Relaxed structures from a DFT study of interstitial Co in Ge (Fd-3m)

They can include metastable forms and reference structures, such as a clean host or a free molecule. Learned potentials proposed many of the starting structures, and made any amorphous part.

A periodic cell (CoGe128, charge -1), relaxed in r2SCAN:
129
Lattice="11.353 -11.353 0 11.353 0 11.353 0 -11.353 11.353" pbc="T T T"
Ge 10.643 -9.222 2.137
Ge 7.803 -6.383 2.132
Ge 4.972 -3.55 2.127
Ge 2.135 -0.715 2.124
Ge 12.067 -13.487 3.543
Ge 6.39 -7.809 3.548
Ge 3.549 -4.964 3.549
Ge 9.223 -10.642 3.557
Ge 10.651 -12.074 4.958
Ge 7.805 -9.222 4.981
Ge 13.493 -9.232 4.956
Ge 4.971 -6.387 4.966
Ge 10.641 -6.384 4.982
Ge 2.138 -3.543 4.973
Ge 7.812 -3.547 4.964
Ge 4.966 -0.717 4.971
Ge 12.066 -16.325 6.377
Ge 9.234 -13.483 6.387
Ge 14.886 -13.464 6.405
Ge 6.399 -10.654 6.398
Ge 12.062 -10.642 6.358
Ge 3.551 -7.813 6.382
Ge 9.214 -7.795 6.407
Ge 6.391 -4.965 6.384
Ge 10.654 -14.914 7.795
Ge 7.847 -12.05 7.822
Ge 13.454 -12.035 7.833
Ge 4.975 -9.225 7.806
Ge 10.649 -9.228 7.759
Ge 16.332 -9.233 7.795
Ge 2.133 -6.39 7.8
Ge 7.799 -6.377 7.826
Ge 13.469 -6.425 7.821
Ge 10.645 -3.553 7.805
Ge 4.969 -3.545 7.8
Ge 7.811 -0.711 7.801
Ge 12.061 -19.152 9.226
Ge 9.224 -16.312 9.223
Ge 14.908 -16.325 9.219
Ge 6.398 -13.472 9.216
Ge 12.064 -13.511 9.224
Ge 17.745 -13.483 9.222
Ge 3.551 -10.638 9.227
Ge 14.929 -10.643 9.223
Ge 6.376 -7.8 9.238
Ge 9.219 -4.953 9.239
Ge 9.215 -10.614 9.259
Ge 12.032 -7.792 9.26
Co 11.552 -10.13 9.773
Ge 10.642 -17.732 10.648
Ge 7.806 -14.893 10.645
Ge 13.492 -14.915 10.638
Ge 4.975 -12.062 10.642
Ge 10.643 -12.121 10.641
Ge 16.333 -12.07 10.64
Ge 2.129 -9.22 10.647
Ge 13.543 -9.219 10.64
Ge 19.154 -9.22 10.648
Ge 4.964 -6.38 10.649
Ge 16.311 -6.386 10.645
Ge 13.482 -3.552 10.643
Ge 7.799 -3.541 10.649
Ge 10.64 -0.706 10.648
Ge 7.792 -9.214 10.654
Ge 10.634 -6.369 10.654
Ge 12.062 -21.994 12.067
Ge 9.224 -19.155 12.067
Ge 14.898 -19.152 12.068
Ge 6.387 -16.322 12.055
Ge 12.063 -16.313 12.067
Ge 17.731 -16.311 12.072
Ge 3.553 -13.485 12.055
Ge 9.211 -13.466 12.075
Ge 14.896 -13.477 12.052
Ge 20.572 -13.476 12.069
Ge 6.375 -10.629 12.066
Ge 12.032 -10.61 12.08
Ge 17.734 -10.641 12.067
Ge 9.226 -7.804 12.066
Ge 14.886 -7.789 12.078
Ge 12.05 -4.954 12.066
Ge 13.466 -12.045 13.445
Ge 13.476 -17.737 13.488
Ge 10.642 -14.89 13.484
Ge 16.309 -14.89 13.487
Ge 19.155 -12.057 13.489
Ge 7.8 -12.039 13.49
Ge 4.964 -9.22 13.489
Ge 10.636 -9.216 13.502
Ge 16.312 -9.22 13.486
Ge 7.803 -6.385 13.481
Ge 13.462 -6.376 13.492
Ge 10.639 -3.544 13.489
Ge 14.908 -22.001 14.895
Ge 12.06 -19.155 14.911
Ge 17.733 -19.148 14.907
Ge 9.231 -16.322 14.899
Ge 14.894 -16.314 14.907
Ge 20.568 -16.316 14.905
Ge 6.389 -13.479 14.899
Ge 12.075 -13.474 14.89
Ge 17.732 -13.474 14.907
Ge 14.894 -10.653 14.889
Ge 9.219 -10.627 14.915
Ge 12.049 -7.799 14.913
Ge 16.313 -17.734 16.328
Ge 13.478 -14.895 16.331
Ge 19.154 -14.895 16.327
Ge 10.649 -12.061 16.312
Ge 16.315 -12.055 16.329
Ge 7.8 -9.218 16.327
Ge 13.482 -9.227 16.312
Ge 10.638 -6.381 16.326
Ge 17.744 -21.998 17.731
Ge 14.9 -19.167 17.74
Ge 20.57 -19.15 17.745
Ge 12.074 -16.33 17.75
Ge 17.733 -16.313 17.746
Ge 9.234 -13.48 17.735
Ge 14.902 -13.479 17.746
Ge 12.063 -10.642 17.738
Ge 19.153 -17.734 19.167
Ge 16.315 -14.897 19.171
Ge 13.482 -12.06 19.165
Ge 10.643 -9.221 19.159
Ge 20.574 -21.991 20.578
Ge 17.731 -19.158 20.576
Ge 14.89 -16.331 20.57
Ge 12.059 -13.481 20.58

A periodic cell (CoGe128, atomic moments summing to 1.1 μB), relaxed in r2SCAN:
129
Lattice="11.353 -11.353 0 11.353 0 11.353 0 -11.353 11.353" pbc="T T T"
Ge 10.639 -9.218 2.12
Ge 7.806 -6.387 2.13
Ge 4.968 -3.549 2.133
Ge 2.132 -0.71 2.13
Ge 9.224 -10.637 3.542
Ge 12.07 -13.481 3.551
Ge 6.39 -7.801 3.558
Ge 3.548 -4.963 3.551
Ge 10.639 -12.06 4.955
Ge 7.808 -9.227 4.973
Ge 13.479 -9.219 4.955
Ge 4.963 -6.387 4.973
Ge 10.646 -6.39 4.975
Ge 2.134 -3.548 4.976
Ge 7.805 -3.545 4.973
Ge 4.968 -0.715 4.976
Ge 12.058 -16.319 6.38
Ge 9.204 -13.466 6.367
Ge 14.926 -13.506 6.396
Ge 6.379 -10.643 6.386
Ge 12.061 -10.641 6.362
Ge 3.539 -7.807 6.385
Ge 9.231 -7.813 6.394
Ge 6.392 -4.974 6.388
Ge 13.495 -12.073 7.742
Ge 10.615 -14.899 7.771
Ge 7.795 -12.058 7.805
Ge 4.959 -9.226 7.804
Ge 10.653 -9.236 7.816
Ge 16.319 -9.195 7.771
Ge 2.123 -6.386 7.803
Ge 7.811 -6.391 7.81
Ge 13.476 -6.377 7.806
Ge 4.983 -3.563 7.823
Ge 10.643 -3.541 7.803
Ge 7.804 -0.704 7.803
Ge 12.06 -19.159 9.223
Ge 9.222 -16.314 9.217
Ge 14.903 -16.332 9.226
Ge 6.392 -13.483 9.232
Ge 12.037 -13.55 9.209
Ge 17.75 -13.482 9.227
Ge 3.546 -10.647 9.225
Ge 9.206 -10.643 9.228
Ge 14.966 -10.617 9.209
Ge 6.378 -7.805 9.221
Ge 12.062 -7.789 9.228
Ge 9.225 -4.959 9.222
Co 12.765 -11.36 9.934
Ge 10.642 -17.735 10.637
Ge 13.483 -14.918 10.641
Ge 4.968 -12.066 10.645
Ge 16.335 -12.063 10.642
Ge 2.127 -9.226 10.643
Ge 7.793 -9.221 10.642
Ge 19.153 -9.223 10.637
Ge 4.966 -6.393 10.647
Ge 10.642 -6.374 10.642
Ge 7.812 -3.547 10.646
Ge 13.484 -3.55 10.647
Ge 10.645 -0.708 10.644
Ge 7.811 -14.907 10.652
Ge 10.575 -12.09 10.661
Ge 13.509 -9.161 10.657
Ge 16.322 -6.391 10.65
Ge 9.21 -7.79 12.046
Ge 12.063 -21.996 12.064
Ge 9.218 -19.153 12.052
Ge 14.902 -19.166 12.065
Ge 6.383 -16.32 12.065
Ge 12.068 -16.329 12.062
Ge 17.734 -16.315 12.058
Ge 3.549 -13.483 12.065
Ge 9.225 -13.511 12.097
Ge 14.89 -13.471 12.054
Ge 20.584 -13.482 12.065
Ge 6.388 -10.65 12.064
Ge 12.049 -10.631 12.126
Ge 17.749 -10.649 12.063
Ge 14.929 -7.807 12.097
Ge 12.069 -4.97 12.067
Ge 13.482 -17.746 13.481
Ge 10.659 -14.921 13.5
Ge 16.314 -14.895 13.475
Ge 7.806 -12.068 13.489
Ge 13.483 -12.063 13.505
Ge 19.166 -12.062 13.483
Ge 4.969 -9.233 13.484
Ge 10.619 -9.2 13.474
Ge 16.339 -9.242 13.5
Ge 7.8 -6.379 13.48
Ge 13.486 -6.389 13.491
Ge 10.652 -3.547 13.484
Ge 14.903 -22.001 14.906
Ge 12.057 -19.156 14.896
Ge 17.74 -19.16 14.896
Ge 9.22 -16.325 14.912
Ge 14.898 -16.317 14.894
Ge 20.581 -16.32 14.896
Ge 6.382 -13.482 14.904
Ge 12.066 -13.487 14.912
Ge 17.735 -13.478 14.893
Ge 9.223 -10.638 14.893
Ge 14.905 -10.648 14.914
Ge 12.057 -7.806 14.896
Ge 16.325 -17.733 16.309
Ge 13.487 -14.903 16.326
Ge 19.152 -14.905 16.309
Ge 10.642 -12.058 16.314
Ge 16.321 -12.069 16.326
Ge 7.809 -9.223 16.319
Ge 13.475 -9.226 16.317
Ge 10.643 -6.39 16.319
Ge 17.738 -21.991 17.733
Ge 20.576 -19.156 17.738
Ge 14.885 -19.137 17.721
Ge 12.062 -16.314 17.74
Ge 17.738 -16.319 17.739
Ge 9.225 -13.473 17.737
Ge 14.905 -13.487 17.748
Ge 12.059 -10.644 17.739
Ge 19.159 -17.739 19.157
Ge 16.326 -14.905 19.17
Ge 13.48 -12.065 19.158
Ge 10.642 -9.224 19.157
Ge 20.577 -21.995 20.576
Ge 17.733 -19.154 20.57
Ge 14.902 -16.324 20.583
Ge 12.063 -13.482 20.58

A periodic cell (CoGe128, charge +1, atomic moments summing to 1.8 μB), relaxed in r2SCAN:
129
Lattice="11.353 -11.353 0 11.353 0 11.353 0 -11.353 11.353" pbc="T T T"
Ge 10.644 -9.224 2.116
Ge 7.807 -6.387 2.128
Ge 4.962 -3.545 2.129
Ge 2.128 -0.709 2.117
Ge 12.067 -13.487 3.535
Ge 9.226 -10.64 3.538
Ge 6.372 -7.799 3.543
Ge 3.544 -4.962 3.555
Ge 10.645 -12.069 4.94
Ge 7.793 -9.231 4.945
Ge 13.488 -9.225 4.941
Ge 10.649 -6.373 4.944
Ge 4.961 -6.383 4.968
Ge 2.123 -3.543 4.966
Ge 7.802 -3.542 4.967
Ge 4.963 -0.704 4.966
Ge 12.069 -10.65 6.35
Ge 9.164 -7.744 6.343
Ge 12.071 -16.324 6.392
Ge 9.246 -13.494 6.374
Ge 14.895 -13.476 6.386
Ge 6.391 -10.636 6.395
Ge 3.552 -7.81 6.39
Ge 6.375 -4.956 6.388
Ge 10.608 -9.194 7.674
Ge 10.644 -14.916 7.802
Ge 7.802 -12.104 7.783
Ge 13.476 -12.055 7.804
Ge 4.962 -9.229 7.81
Ge 16.337 -9.225 7.801
Ge 2.131 -6.396 7.803
Ge 7.783 -6.365 7.823
Ge 13.522 -6.385 7.782
Ge 4.958 -3.54 7.807
Ge 10.65 -3.544 7.809
Ge 7.817 -0.713 7.805
Ge 12.062 -19.16 9.226
Ge 9.226 -16.325 9.231
Ge 14.902 -16.329 9.219
Ge 6.375 -13.489 9.233
Ge 12.08 -13.509 9.219
Ge 17.751 -13.487 9.219
Ge 14.931 -10.661 9.219
Ge 3.54 -10.643 9.229
Ge 9.154 -10.607 9.184
Ge 6.362 -7.795 9.229
Ge 12.028 -7.74 9.184
Ge 9.215 -4.946 9.227
Co 11.353 -9.934 9.934
Ge 10.642 -17.746 10.639
Ge 7.798 -14.909 10.636
Ge 13.491 -14.922 10.641
Ge 4.959 -12.061 10.638
Ge 16.344 -12.074 10.639
Ge 2.125 -9.223 10.64
Ge 7.775 -9.206 10.649
Ge 19.165 -9.225 10.639
Ge 4.955 -6.381 10.65
Ge 10.627 -6.358 10.649
Ge 16.331 -6.379 10.635
Ge 7.803 -3.54 10.65
Ge 13.48 -3.543 10.638
Ge 10.643 -0.707 10.642
Ge 10.678 -12.128 10.684
Ge 13.552 -9.26 10.685
Ge 14.922 -13.502 12.045
Ge 12.063 -21.997 12.06
Ge 9.222 -19.158 12.065
Ge 14.889 -19.155 12.064
Ge 6.385 -16.319 12.076
Ge 12.056 -16.324 12.058
Ge 17.747 -16.328 12.062
Ge 3.547 -13.483 12.063
Ge 9.184 -13.483 12.087
Ge 20.574 -13.471 12.065
Ge 6.369 -10.643 12.066
Ge 17.743 -10.639 12.059
Ge 9.231 -7.812 12.063
Ge 14.904 -7.764 12.086
Ge 12.061 -4.951 12.067
Ge 12.098 -10.673 12.194
Ge 13.478 -17.733 13.478
Ge 10.65 -14.895 13.474
Ge 16.331 -14.911 13.48
Ge 13.541 -12.124 13.525
Ge 19.154 -12.058 13.479
Ge 7.791 -12.04 13.495
Ge 4.961 -9.214 13.475
Ge 10.636 -9.217 13.518
Ge 16.315 -9.231 13.474
Ge 7.811 -6.392 13.481
Ge 13.459 -6.373 13.495
Ge 10.633 -3.543 13.476
Ge 14.905 -22.001 14.888
Ge 12.059 -19.159 14.891
Ge 17.743 -19.164 14.902
Ge 9.217 -16.305 14.895
Ge 14.904 -16.326 14.902
Ge 20.582 -16.325 14.902
Ge 6.379 -13.48 14.907
Ge 12.055 -13.495 14.925
Ge 17.744 -13.484 14.901
Ge 9.218 -10.643 14.928
Ge 14.913 -10.637 14.924
Ge 12.061 -7.798 14.927
Ge 16.327 -17.742 16.314
Ge 13.488 -14.915 16.326
Ge 19.161 -14.906 16.314
Ge 10.647 -12.061 16.331
Ge 16.334 -12.069 16.326
Ge 7.801 -9.219 16.333
Ge 13.479 -9.228 16.33
Ge 10.639 -6.381 16.333
Ge 17.746 -22.007 17.746
Ge 14.914 -19.18 17.726
Ge 12.055 -16.326 17.747
Ge 17.744 -16.323 17.739
Ge 9.228 -13.487 17.743
Ge 14.899 -13.48 17.74
Ge 20.577 -19.158 17.751
Ge 12.063 -10.644 17.753
Ge 16.321 -14.902 19.145
Ge 19.158 -17.738 19.159
Ge 13.483 -12.065 19.158
Ge 10.643 -9.224 19.16
Ge 20.581 -21.997 20.58
Ge 17.746 -19.161 20.583
Ge 14.908 -16.311 20.585
Ge 12.063 -13.476 20.583

A periodic cell (CoGe54, charge +1, atomic moments summing to 1.9 μB), relaxed in r2SCAN:
55
Lattice="8.5147 -8.5147 0 8.5147 0 8.5147 0 -8.5147 8.5147" pbc="T T T"
Ge 7.809 -6.381 2.13
Ge 4.979 -3.552 2.13
Ge 2.129 -0.716 2.148
Ge 9.226 -10.65 3.568
Ge 6.403 -7.815 3.566
Ge 3.546 -4.957 3.568
Ge 7.802 -9.246 4.989
Ge 5.002 -6.358 5.02
Ge 10.644 -6.399 4.982
Ge 2.115 -3.557 4.992
Ge 7.803 -3.558 4.963
Ge 4.961 -0.714 4.981
Ge 9.22 -13.486 6.414
Ge 6.39 -10.656 6.413
Ge 12.062 -10.649 6.402
Ge 3.548 -7.813 6.434
Ge 9.223 -7.814 6.401
Ge 6.421 -4.942 6.447
Ge 7.803 -12.072 7.818
Ge 4.979 -9.244 7.823
Ge 10.625 -9.249 7.811
Ge 2.116 -6.383 7.824
Ge 7.805 -6.417 7.825
Ge 13.492 -6.381 7.809
Ge 4.946 -3.556 7.821
Ge 10.662 -3.558 7.824
Ge 7.802 -0.697 7.824
Ge 6.388 -13.486 9.24
Ge 9.217 -10.657 9.242
Ge 14.927 -10.68 9.216
Ge 12.06 -7.815 9.215
Ge 9.198 -4.95 9.22
Ge 9.229 -16.33 9.253
Ge 12.064 -13.494 9.253
Ge 3.546 -10.645 9.252
Ge 6.378 -7.811 9.256
Ge 10.627 -12.077 10.646
Ge 13.508 -9.263 10.619
Ge 7.797 -9.248 10.646
Ge 10.614 -6.371 10.624
Ge 4.962 -6.395 10.665
Ge 7.804 -3.558 10.672
Ge 12.06 -16.328 12.086
Ge 9.228 -13.497 12.09
Ge 14.897 -13.491 12.084
Ge 12.062 -10.67 12.082
Ge 6.378 -10.647 12.091
Ge 9.201 -7.812 12.083
Co 12.066 -7.828 12.141
Ge 13.491 -12.069 13.505
Ge 10.604 -9.269 13.534
Ge 7.803 -6.382 13.508
Ge 14.897 -16.329 14.917
Ge 12.059 -13.49 14.916
Ge 9.188 -10.687 14.962

A periodic cell (CoGe128, charge +1, atomic moments summing to 1.9 μB), relaxed in r2SCAN:
129
Lattice="11.353 -11.353 0 11.353 0 11.353 0 -11.353 11.353" pbc="T T T"
Ge 10.644 -9.224 2.124
Ge 7.812 -6.389 2.122
Ge 4.978 -3.537 2.112
Ge 2.127 -0.702 2.123
Ge 12.065 -13.476 3.546
Ge 9.226 -10.642 3.545
Ge 6.392 -7.803 3.546
Ge 3.588 -4.928 3.588
Ge 10.638 -12.063 4.959
Ge 7.804 -9.23 4.959
Ge 13.478 -9.221 4.956
Ge 4.978 -6.399 4.976
Ge 10.645 -6.389 4.956
Ge 7.809 -3.551 4.962
Ge 2.116 -3.538 4.976
Ge 4.964 -0.707 4.963
Ge 12.064 -16.323 6.397
Ge 9.224 -13.481 6.387
Ge 14.904 -13.48 6.391
Ge 6.386 -10.644 6.387
Ge 12.062 -10.643 6.377
Ge 3.544 -7.804 6.397
Ge 9.224 -7.805 6.377
Ge 6.39 -4.963 6.391
Ge 10.637 -14.902 7.802
Ge 7.801 -12.066 7.799
Ge 13.466 -12.07 7.797
Ge 4.965 -9.231 7.801
Ge 10.63 -9.237 7.792
Ge 16.328 -9.207 7.796
Ge 2.127 -6.388 7.81
Ge 7.798 -6.402 7.797
Ge 13.495 -6.373 7.792
Ge 4.965 -3.551 7.804
Ge 10.66 -3.54 7.796
Ge 7.808 -0.707 7.805
Ge 12.063 -19.158 9.232
Ge 9.227 -16.322 9.229
Ge 14.901 -16.32 9.228
Ge 6.386 -13.481 9.226
Ge 12.061 -13.49 9.229
Ge 17.739 -13.483 9.221
Ge 14.936 -10.676 9.191
Ge 3.545 -10.641 9.229
Ge 9.219 -10.648 9.22
Ge 6.376 -7.807 9.229
Ge 12.062 -7.805 9.197
Ge 9.193 -4.934 9.193
Ge 10.645 -17.74 10.64
Ge 7.806 -14.901 10.634
Ge 13.478 -14.907 10.642
Ge 4.966 -12.061 10.635
Ge 10.631 -12.067 10.63
Ge 13.514 -9.257 10.601
Ge 2.128 -9.223 10.64
Ge 7.797 -9.238 10.629
Ge 19.166 -9.221 10.641
Ge 4.961 -6.389 10.642
Ge 10.613 -6.356 10.604
Ge 16.325 -6.372 10.629
Ge 13.495 -3.541 10.63
Ge 10.647 -0.703 10.642
Ge 16.33 -12.071 10.652
Ge 7.797 -3.539 10.653
Ge 12.063 -21.991 12.064
Ge 9.23 -19.158 12.064
Ge 14.895 -19.157 12.064
Ge 6.395 -16.322 12.065
Ge 12.062 -16.325 12.064
Ge 17.731 -16.322 12.063
Ge 3.546 -13.473 12.066
Ge 9.226 -13.49 12.065
Ge 14.897 -13.488 12.062
Ge 20.581 -13.475 12.062
Ge 12.064 -10.664 12.063
Ge 6.376 -10.642 12.066
Ge 17.747 -10.64 12.062
Ge 9.2 -7.805 12.061
Co 12.066 -7.818 12.117
Ge 14.923 -7.807 12.063
Ge 12.063 -4.946 12.063
Ge 13.481 -17.739 13.477
Ge 10.646 -14.908 13.475
Ge 16.319 -14.9 13.481
Ge 7.795 -12.073 13.465
Ge 13.493 -12.066 13.489
Ge 19.159 -12.063 13.481
Ge 10.601 -9.264 13.518
Ge 4.959 -9.221 13.476
Ge 16.325 -9.235 13.489
Ge 7.801 -6.375 13.489
Ge 13.522 -6.346 13.518
Ge 10.633 -3.544 13.489
Ge 14.9 -21.995 14.903
Ge 12.062 -19.158 14.896
Ge 17.732 -19.16 14.899
Ge 9.225 -16.321 14.901
Ge 14.899 -16.321 14.897
Ge 20.573 -16.317 14.907
Ge 6.386 -13.482 14.909
Ge 12.06 -13.488 14.899
Ge 17.739 -13.482 14.902
Ge 9.184 -10.684 14.942
Ge 14.905 -10.647 14.906
Ge 12.063 -7.805 14.927
Ge 16.321 -17.733 16.312
Ge 13.487 -14.9 16.312
Ge 19.156 -14.898 16.319
Ge 10.658 -12.073 16.33
Ge 16.322 -12.065 16.318
Ge 7.795 -9.21 16.329
Ge 13.492 -9.234 16.323
Ge 10.633 -6.375 16.323
Ge 17.736 -22 17.744
Ge 14.9 -19.158 17.729
Ge 20.581 -19.159 17.75
Ge 12.062 -16.321 17.729
Ge 17.739 -16.32 17.74
Ge 9.22 -13.485 17.745
Ge 14.901 -13.482 17.739
Ge 12.062 -10.64 17.749
Ge 19.161 -17.732 19.154
Ge 16.324 -14.896 19.151
Ge 13.489 -12.06 19.154
Ge 10.647 -9.221 19.162
Ge 20.579 -21.995 20.58
Ge 17.749 -19.155 20.582
Ge 14.905 -16.314 20.572
Ge 12.065 -13.472 20.582

A periodic cell (CoGe54, charge -1), relaxed in r2SCAN:
55
Lattice="8.5147 -8.5147 0 8.5147 0 8.5147 0 -8.5147 8.5147" pbc="T T T"
Co 5.401 -6.896 1.554
Ge 7.803 -6.401 2.097
Ge 4.969 -3.498 2.143
Ge 2.131 -0.691 2.137
Ge 9.225 -10.643 3.547
Ge 3.559 -4.976 3.522
Ge 6.371 -7.77 3.604
Ge 7.795 -9.222 4.948
Ge 4.964 -6.358 4.994
Ge 10.638 -6.352 4.987
Ge 2.128 -3.558 4.961
Ge 7.803 -3.532 4.973
Ge 4.966 -0.685 4.976
Ge 9.214 -13.471 6.406
Ge 6.375 -10.633 6.389
Ge 12.062 -10.638 6.386
Ge 3.542 -7.783 6.406
Ge 9.21 -7.79 6.379
Ge 6.376 -4.941 6.406
Ge 7.788 -12.057 7.81
Ge 4.964 -9.21 7.805
Ge 10.629 -9.222 7.784
Ge 2.124 -6.373 7.817
Ge 7.796 -6.373 7.797
Ge 13.48 -6.396 7.8
Ge 4.964 -3.529 7.815
Ge 10.635 -3.525 7.825
Ge 7.796 -0.694 7.817
Ge 9.234 -16.314 9.238
Ge 12.051 -13.456 9.247
Ge 3.544 -10.617 9.247
Ge 9.229 -10.641 9.23
Ge 14.907 -10.65 9.24
Ge 6.385 -7.793 9.238
Ge 11.958 -7.799 9.249
Ge 9.201 -4.95 9.235
Ge 6.375 -13.427 9.265
Ge 7.807 -9.219 10.645
Ge 13.518 -9.199 10.6
Ge 10.578 -6.377 10.646
Ge 7.792 -3.553 10.649
Ge 10.639 -12.034 10.675
Ge 4.959 -6.372 10.65
Ge 12.051 -16.296 12.092
Ge 9.199 -13.483 12.066
Ge 14.884 -13.469 12.095
Ge 6.383 -10.617 12.093
Ge 12.091 -10.582 12.055
Ge 9.203 -7.791 12.091
Ge 13.451 -12.045 13.491
Ge 10.647 -9.202 13.482
Ge 7.786 -6.382 13.5
Ge 14.884 -16.304 14.92
Ge 9.222 -10.62 14.915
Ge 12.063 -13.469 14.955

A periodic cell (CoGe54, atomic moments summing to 1 μB), relaxed in r2SCAN:
55
Lattice="8.5147 -8.5147 0 8.5147 0 8.5147 0 -8.5147 8.5147" pbc="T T T"
Ge 7.852 -6.376 2.104
Ge 4.967 -3.47 2.098
Ge 2.129 -0.692 2.114
Co 4.512 -6.834 2.59
Ge 9.231 -10.632 3.542
Ge 6.51 -7.833 3.527
Ge 3.523 -4.833 3.512
Ge 4.943 -6.407 4.905
Ge 10.645 -6.372 4.942
Ge 7.812 -3.525 4.937
Ge 4.968 -0.691 4.94
Ge 7.827 -9.249 5.015
Ge 2.104 -3.524 5.007
Ge 6.374 -4.963 6.324
Ge 9.2 -13.48 6.404
Ge 6.369 -10.657 6.404
Ge 12.076 -10.616 6.387
Ge 3.552 -7.79 6.367
Ge 9.239 -7.781 6.392
Ge 13.483 -6.365 7.728
Ge 7.756 -12.096 7.838
Ge 4.974 -9.19 7.783
Ge 10.635 -9.223 7.811
Ge 2.146 -6.369 7.783
Ge 7.806 -6.352 7.769
Ge 4.983 -3.532 7.77
Ge 10.66 -3.516 7.777
Ge 7.816 -0.678 7.775
Ge 9.252 -16.302 9.199
Ge 12.075 -13.455 9.206
Ge 3.551 -10.593 9.196
Ge 9.207 -10.647 9.219
Ge 14.909 -10.608 9.195
Ge 6.4 -7.774 9.205
Ge 12.08 -7.762 9.16
Ge 9.241 -4.938 9.191
Ge 6.302 -13.545 9.29
Ge 10.658 -12.041 10.624
Ge 7.815 -9.192 10.623
Ge 4.974 -6.364 10.617
Ge 7.816 -3.52 10.615
Ge 13.501 -9.22 10.659
Ge 10.627 -6.344 10.655
Ge 12.069 -16.297 12.044
Ge 9.242 -13.452 12.047
Ge 14.912 -13.455 12.037
Ge 6.404 -10.606 12.046
Ge 12.066 -10.626 12.058
Ge 9.229 -7.783 12.056
Ge 13.486 -12.047 13.448
Ge 7.807 -6.364 13.448
Ge 10.646 -9.206 13.462
Ge 14.915 -16.301 14.864
Ge 12.061 -13.449 14.865
Ge 9.228 -10.624 14.888

A periodic cell (CoGe54, atomic moments summing to 1.1 μB), relaxed in r2SCAN:
55
Lattice="8.5147 -8.5147 0 8.5147 0 8.5147 0 -8.5147 8.5147" pbc="T T T"
Ge 7.811 -6.375 2.124
Ge 4.931 -3.584 2.12
Ge 2.141 -0.698 2.124
Ge 9.233 -10.629 3.548
Ge 6.387 -7.793 3.546
Ge 3.526 -4.982 3.576
Ge 10.674 -6.347 4.922
Ge 7.813 -9.209 4.951
Ge 4.967 -6.394 4.974
Ge 7.812 -3.585 5.015
Ge 2.107 -3.548 4.972
Ge 4.919 -0.704 5.022
Ge 9.26 -7.771 6.332
Ge 9.221 -13.48 6.411
Ge 12.034 -10.663 6.429
Ge 6.41 -10.623 6.394
Ge 3.556 -7.808 6.409
Ge 6.384 -4.999 6.432
Ge 7.826 -12.031 7.813
Ge 5.011 -9.204 7.815
Ge 10.623 -9.189 7.785
Ge 2.139 -6.379 7.808
Ge 7.864 -6.401 7.82
Ge 13.496 -6.353 7.779
Ge 4.967 -3.554 7.829
Ge 10.674 -3.507 7.774
Ge 7.807 -0.696 7.802
Ge 9.231 -16.311 9.23
Ge 6.398 -13.466 9.225
Ge 12.064 -13.482 9.25
Ge 3.569 -10.622 9.228
Ge 14.903 -10.629 9.229
Ge 12.088 -7.78 9.213
Ge 9.257 -4.91 9.21
Ge 9.197 -10.617 9.286
Ge 6.44 -7.818 9.278
Co 9.162 -8.147 9.589
Ge 10.649 -12.036 10.645
Ge 13.479 -9.211 10.636
Ge 5 -6.374 10.646
Ge 10.622 -6.378 10.617
Ge 7.815 -3.528 10.633
Ge 7.663 -9.361 10.82
Ge 12.085 -16.31 12.059
Ge 9.23 -13.458 12.055
Ge 14.918 -13.458 12.067
Ge 12.074 -10.629 12.072
Ge 9.195 -7.826 12.079
Ge 6.265 -10.758 12.194
Ge 13.507 -12.033 13.474
Ge 10.652 -9.211 13.477
Ge 7.813 -6.366 13.475
Ge 14.908 -16.308 14.899
Ge 12.078 -13.453 14.883
Ge 9.228 -10.62 14.9

A periodic cell (CoGe54, charge +1, atomic moments summing to 1.9 μB), relaxed in r2SCAN:
55
Lattice="8.5147 -8.5147 0 8.5147 0 8.5147 0 -8.5147 8.5147" pbc="T T T"
Ge 7.802 -6.381 2.111
Ge 4.964 -3.546 2.127
Ge 2.128 -0.706 2.12
Ge 9.227 -10.636 3.545
Ge 3.545 -4.959 3.55
Ge 6.419 -7.771 3.591
Ge 7.808 -9.241 4.97
Ge 4.944 -6.383 4.966
Ge 10.66 -6.393 4.966
Ge 2.109 -3.558 4.957
Ge 7.796 -3.524 4.967
Ge 4.977 -0.694 4.959
Ge 9.216 -13.487 6.383
Ge 6.379 -10.641 6.396
Ge 12.06 -10.642 6.364
Ge 3.546 -7.81 6.395
Ge 9.199 -7.779 6.371
Ge 6.415 -4.997 6.363
Ge 7.797 -12.077 7.789
Ge 4.96 -9.228 7.807
Ge 10.613 -9.197 7.775
Ge 2.112 -6.389 7.79
Ge 7.803 -6.387 7.825
Ge 13.49 -6.376 7.785
Ge 5 -3.581 7.762
Ge 10.644 -3.543 7.811
Ge 7.81 -0.697 7.788
Ge 9.223 -16.319 9.232
Ge 6.378 -13.476 9.231
Ge 12.055 -13.506 9.235
Co 12.108 -10.695 9.211
Ge 3.547 -10.642 9.236
Ge 9.201 -10.648 9.226
Ge 14.926 -10.636 9.236
Ge 6.381 -7.812 9.229
Ge 12.066 -7.783 9.224
Ge 9.231 -4.966 9.231
Ge 7.803 -9.217 10.649
Ge 4.98 -6.387 10.648
Ge 7.811 -3.559 10.649
Ge 10.604 -12.099 10.675
Ge 13.515 -9.187 10.675
Ge 10.636 -6.388 10.652
Ge 12.062 -16.322 12.058
Ge 9.189 -13.511 12.111
Ge 14.908 -13.484 12.066
Ge 6.378 -10.639 12.062
Ge 12.064 -10.647 12.086
Ge 9.218 -7.802 12.067
Ge 13.494 -12.076 13.479
Ge 10.63 -9.214 13.476
Ge 7.804 -6.388 13.472
Ge 14.905 -16.312 14.901
Ge 12.055 -13.471 14.908
Ge 9.231 -10.646 14.91
